Relaxed structures: MoRu5Co

The amount of Cu in MoRu5Co was varied, by putting it in place of one Ru atom (site 4 of 10) in cells of 42 and 14 atoms. In each cell the atoms and the lattice relaxed.

Cu substituting for Ru (site 4 of 10) in MoRu5Co (P3m1), 3.33% Cu, spin-polarized, relaxed in PBEsol:
{"group": "P31m", "cell": {"a": 4.647, "c": 29.596}, "sites": [["Co", "1a", 0, 0, 0.6068], ["Co", "2b", "1/3", "2/3", 0.6067], ["Co", "3c", 0, 0.6669, 0.2508], ["Cu", "1a", 0, 0, 0.7457], ["Mo", "1a", 0, 0, 0.0366], ["Mo", "1a", 0, 0, 0.3207], ["Mo", "2b", "1/3", "2/3", 0.0367], ["Mo", "2b", "1/3", "2/3", 0.3202], ["Ru", "1a", 0, 0, 0.1836], ["Ru", "1a", 0, 0, 0.4684], ["Ru", "1a", 0, 0, 0.8886], ["Ru", "2b", "1/3", "2/3", 0.1836], ["Ru", "2b", "1/3", "2/3", 0.4681], ["Ru", "2b", "1/3", "2/3", 0.7451], ["Ru", "2b", "1/3", "2/3", 0.889], ["Ru", "3c", 0, 0.6657, 0.9607], ["Ru", "3c", 0, 0.6663, 0.539], ["Ru", "3c", 0, 0.6665, 0.3961], ["Ru", "3c", 0, 0.6667, 0.112], ["Ru", "3c", 0, 0.6674, 0.8181], ["Ru", "3c", 0, 0.6707, 0.6735]]}

Cu substituting for Ru (site 4 of 10) in MoRu5Co (P3m1), 3.33% Cu, spin-polarized, relaxed in r2SCAN (doubtful):
{"group": "P31m", "cell": {"a": 4.672, "c": 29.848}, "sites": [["Co", "1a", 0, 0, 0.607], ["Co", "2b", "1/3", "2/3", 0.6075], ["Co", "3c", 0, 0.6661, 0.2503], ["Cu", "1a", 0, 0, 0.7466], ["Mo", "1a", 0, 0, 0.0354], ["Mo", "1a", 0, 0, 0.3219], ["Mo", "2b", "1/3", "2/3", 0.0357], ["Mo", "2b", "1/3", "2/3", 0.3216], ["Ru", "1a", 0, 0, 0.182], ["Ru", "1a", 0, 0, 0.4687], ["Ru", "1a", 0, 0, 0.8884], ["Ru", "2b", "1/3", "2/3", 0.1818], ["Ru", "2b", "1/3", "2/3", 0.4686], ["Ru", "2b", "1/3", "2/3", 0.7455], ["Ru", "2b", "1/3", "2/3", 0.8887], ["Ru", "3c", 0, 0.6656, 0.9603], ["Ru", "3c", 0, 0.6662, 0.5388], ["Ru", "3c", 0, 0.6662, 0.3965], ["Ru", "3c", 0, 0.6669, 0.1115], ["Ru", "3c", 0, 0.6674, 0.8182], ["Ru", "3c", 0, 0.6728, 0.6748]]}

Cu substituting for Ru (site 4 of 10) in MoRu5Co (P3m1), 10% Cu, spin-polarized, relaxed in PBEsol:
14
Lattice="2.6793 0 0 -1.3396 2.3203 0 0 0 29.5572" pbc="T T T"
Ru 1.34 0.773 1.191
Ru 0 0 3.322
Ru 1.34 0.773 5.387
Cu 0 0 7.525
Ru 1.34 0.773 9.65
Co 0 0 11.589
Ru 1.34 0.773 13.6
Ru 0 0 15.699
Ru 1.34 0.773 17.837
Mo 0 0 20.081
Co 1.34 0.773 22.141
Ru 0 0 24.133
Ru 1.34 0.773 26.26
Mo 0 0 28.484

Cu substituting for Ru (site 4 of 10) in MoRu5Co (P3m1), 10% Cu, spin-polarized, relaxed in r2SCAN (doubtful):
14
Lattice="2.6954 0 0 -1.3477 2.3343 0 0 0 29.7973" pbc="T T T"
Ru 1.348 0.778 1.21
Ru 0 0 3.353
Ru 1.348 0.778 5.418
Cu 0 0 7.566
Ru 1.348 0.778 9.696
Co 0 0 11.672
Ru 1.348 0.778 13.724
Ru 0 0 15.818
Ru 1.348 0.778 17.976
Mo 0 0 20.203
Co 1.348 0.778 22.333
Ru 0 0 24.382
Ru 1.348 0.778 26.49
Mo 0 0 28.741
